Monoclinic AsPN2Br4 from first principles

AsPN2Br4 was modelled from BiPN2Cl4 (Cm; itself made from PNF2 by substitution) by replacing Bi by As, then replacing Cl by Br.

How was it computed?
PBE+D3(BJ): plane-wave DFT (GPAW), gave the structure
PET-MAD-S 1.6+D3(BJ): machine-learned potential, relaxed for itself

Computing times, on virtual CPUs of a shared server
Method | k-points | One run
PBE+D3(BJ) (GPAW) | 4×4×5 | 5.2 min on 2 CPUs
PET-MAD-S 1.6+D3(BJ) | n/a | under 1 s on 1 CPU
One run is the wall time to compute the 8-atom cell from scratch, at fixed geometry with those k-points, plus any analysis of its bands, orbitals and charges, which differs between methods.

A machine-learned potential finds that this structure, once disturbed, distorts and gains at least 14 meV per atom. The formation energy's elemental references include the Br2 molecule and orthorhombic P. In PBE+D3(BJ), the conduction edge lies off the points of symmetry and was only roughly located, which at times puts the electron mass 10% or more off. In PBE+D3(BJ), the valence edge lies off the points of symmetry and was only roughly located, which at times puts the hole mass 10% or more off.

Where are the atoms?
The crystal is monoclinic, Cm (No. 8), with a = 7.209 Å, b = 12.696 Å, c = 4.946 Å, β = 90.4°. Its sites are N 2a (0.100, 0, 0.836), 2a (0.916, 0, 0.362); P 2a (0.113, 0, 0.512); Br 4b (0.203, 0.3544, 0.902), 4b (0.289, 0.1368, 0.401); As 2a (0.887, 0, 0.007). As has 2 Br at 2.33 and 2 N at 1.76 to 1.77 Å; P has 2 Br at 2.22 and 2 N at 1.60 to 1.61 Å.

What does the calculation predict?
Property | PBE+D3(BJ) | PET-MAD-S 1.6+D3(BJ)
Band gap (eV) | 2.04 | n/a
Formation energy (eV/atom) | −0.204 | −0.311
Volume per atom (Å³) | 28.30 | 27.92
Harmonic-mean electron mass (m_e) | 2.951 | n/a
Harmonic-mean hole mass (m_e) | 1.89 | n/a

In PBE+D3(BJ) the gap is indirect; the valence edge is mainly Br p; the conduction edge is mainly Br p and As s.

What is known of its stability?
At 0 K, PET-MAD-S 1.6+D3(BJ) finds a vibration that is very soft or unstable.